InGaB2N4 (Pm)

This crystal was derived from InGaAl2N4 (Pm; itself made from InN by substitution) by replacing Al by B.

Method
Structure relaxed by PBE in the program VASP. Also run on that structure: the hybrid HSE06@PBE (GPAW) and r2SCAN (GPAW). Relaxed separately: the machine-learned potential SevenNet-l3i5.

A machine-learned potential finds that this structure, once disturbed, distorts and gains at least 325 meV per atom.

Properties
Property | Method and value
Band gap (eV) | PBE gives 1.79, HSE06@PBE gives 3.02, r2SCAN gives 2.18
Formation energy (eV/atom) | PBE gives −0.204, SevenNet-l3i5 gives −0.240
Volume per atom (Å³) | PBE gives 9.42, SevenNet-l3i5 gives 9.35
Harmonic-mean electron mass (m_e) | PBE gives 0.354, r2SCAN gives 0.358
Harmonic-mean hole mass (m_e) | r2SCAN gives 0.71
Mean electronic permittivity | PBE gives 6.33

In PBE the gap is direct; the valence edge is mainly N p.

Stability
At 0 K, PBE finds it unstable, with imaginary vibration at the zone centre (down to 116i cm⁻¹).

Structure
The crystal is monoclinic (Pm). Its primitive cell in extended XYZ format, in Å:
8
Lattice="4.7432 0 -0.0021 0 2.9434 0 -0.0019 0 5.3958" pbc="T T T"
N 4.012 0 1.6
N 1.623 1.472 1.178
N 4.466 1.472 4.754
N 1.895 0 3.224
B 2.325 0 1.81
B 0.004 1.472 0.909
Ga 0.005 0 3.476
In 2.358 1.472 4.625

In has 4 N at 2.08 to 2.11 Å; Ga has 4 N at 1.91 to 2.01 Å; B has 4 N at 1.48 to 1.79 Å.

Computing times, on virtual CPUs of a shared server
Method | k-points | One run
PBE (VASP) | 5×8×4 | not given
r2SCAN (GPAW) | 5×8×4 | 5 min on 2 CPUs
HSE06@PBE (GPAW) | 3×4×3 | 79 s on 2 CPUs
SevenNet-l3i5 | n/a | under 1 s on 1 CPU
One run is the wall time to compute the 8-atom cell from scratch, at fixed geometry with those k-points, plus any analysis of its bands, orbitals and charges, which differs between methods.